Orthorhombic MnCoPdCu from first principles

This crystal was modelled from MnCoPdNi (Pmm2; itself made from NiFe by substitution) by replacing Ni by Cu.

Structure relaxed by PBE in the program Quantum ESPRESSO. Also run on that structure: LDA (VASP). Relaxed separately: the machine-learned potential MACE-MPA-0.

Computing times, on virtual CPUs of a shared server
Method | k-points | One run
PBE (Quantum ESPRESSO) | 14×11×7 | 2.4 min on 8 CPUs
LDA (VASP) | 14×11×7 | not given
MACE-MPA-0 | n/a | under 1 s on 1 CPU
One run is the wall time to compute the 4-atom cell from scratch, at fixed geometry with those k-points, plus any analysis of its bands, orbitals and charges, which differs between methods.

The density of states is a broadened average over interpolated bands, and can be 20% or more from the value at the Fermi level itself. The formation energy's elemental references include antiferromagnetic fcc Mn. The Fermi velocity is from interpolated bands, which at times puts it 10 to 20% too low. Bulk MnCoPdCu was computed with parallel spins. At its relaxed geometry under PBE, one antiparallel start ends about 45 meV per magnetic atom higher, and no other order was tried.

{"space_group": "Pmm2 (No. 25)", "abc_angstrom": [2.691, 3.731, 5.241], "angles": [90, 90, 90], "sites": [["Mn", "1a", 0, 0, 0.4904], ["Co", "1a", 0, 0, 0.0107], ["Cu", "1d", 0.5, 0.5, 0.2439], ["Pd", "1d", 0.5, 0.5, 0.755]]}

Property | PBE | MACE-MPA-0 | LDA
Formation energy (eV/atom) | 0.047 | 0.038 | n/a
Spin moment per atom (μB) | 1.45 | n/a | 1.37
Volume per atom (Å³) | 13.15 | 13.24 | n/a
Bulk modulus (GPa) | n/a | 146 | n/a
Density of states at E_F (states/eV per atom) | 0.80 | n/a | 0.96
Mean Fermi velocity (10⁵ m/s) | 3.0 | n/a | 2.6

It has no band gap in PBE.

At 0 K, MACE-MPA-0 finds it unstable, with imaginary vibration in a supercell of 64 atoms (down to 44i cm⁻¹). In PBE it is unstable against its elements.